Relaxed structures: Ni3Sn

In Ni3Sn, one Sn atom in 8 was replaced by Er or Lu. All runs used one cell of 32 atoms, in which the atoms and the lattice relaxed.

Ni3Sn (Pm-3m), relaxed in r2SCAN+rVV10+SOC:
{"group": "Pm-3m", "cell": {"a": 3.674}, "sites": [["Ni", "3c", 0, 0.5, 0.5], ["Sn", "1a", 0, 0, 0]]}

Lu substituting for Sn in Ni3Sn (Pm-3m), 1 in 8, relaxed in r2SCAN:
{"group": "Pm-3m", "cell": {"a": 7.394}, "sites": [["Lu", "1a", 0, 0, 0], ["Ni", "12i", 0, 0.2535, 0.2535], ["Ni", "12j", 0.251, 0.251, 0.5], ["Sn", "1b", 0.5, 0.5, 0.5], ["Sn", "3c", 0, 0.5, 0.5], ["Sn", "3d", 0, 0, 0.5]]}

Lu substituting for Sn in Ni3Sn (Pm-3m), 1 in 8, relaxed in PBEsol:
{"group": "Pm-3m", "cell": {"a": 7.371}, "sites": [["Lu", "1a", 0, 0, 0], ["Ni", "12i", 0, 0.2532, 0.2532], ["Ni", "12j", 0.2509, 0.2509, 0.5], ["Sn", "1b", 0.5, 0.5, 0.5], ["Sn", "3c", 0, 0.5, 0.5], ["Sn", "3d", 0, 0, 0.5]]}

Lu substituting for Sn in Ni3Sn (Pm-3m), 1 in 8, relaxed in r2SCAN+rVV10+SOC:
{"group": "Pm-3m", "cell": {"a": 7.365}, "sites": [["Lu", "1a", 0, 0, 0], ["Ni", "12i", 0, 0.2533, 0.2533], ["Ni", "12j", 0.2509, 0.2509, 0.5], ["Sn", "1b", 0.5, 0.5, 0.5], ["Sn", "3c", 0, 0.5, 0.5], ["Sn", "3d", 0, 0, 0.5]]}

Lu substituting for Sn in Ni3Sn (Pm-3m), 1 in 8, relaxed in HSEsol:
{"group": "Pm-3m", "cell": {"a": 7.311}, "sites": [["Lu", "1a", 0, 0, 0], ["Ni", "12i", 0, 0.2541, 0.2541], ["Ni", "12j", 0.2509, 0.2509, 0.5], ["Sn", "1b", 0.5, 0.5, 0.5], ["Sn", "3c", 0, 0.5, 0.5], ["Sn", "3d", 0, 0, 0.5]]}

Lu substituting for Sn in Ni3Sn (Pm-3m), 1 in 8, relaxed in HSE06:
{"group": "Pm-3m", "cell": {"a": 7.391}, "sites": [["Lu", "1a", 0, 0, 0], ["Ni", "12i", 0, 0.2544, 0.2544], ["Ni", "12j", 0.2509, 0.2509, 0.5], ["Sn", "1b", 0.5, 0.5, 0.5], ["Sn", "3c", 0, 0.5, 0.5], ["Sn", "3d", 0, 0, 0.5]]}
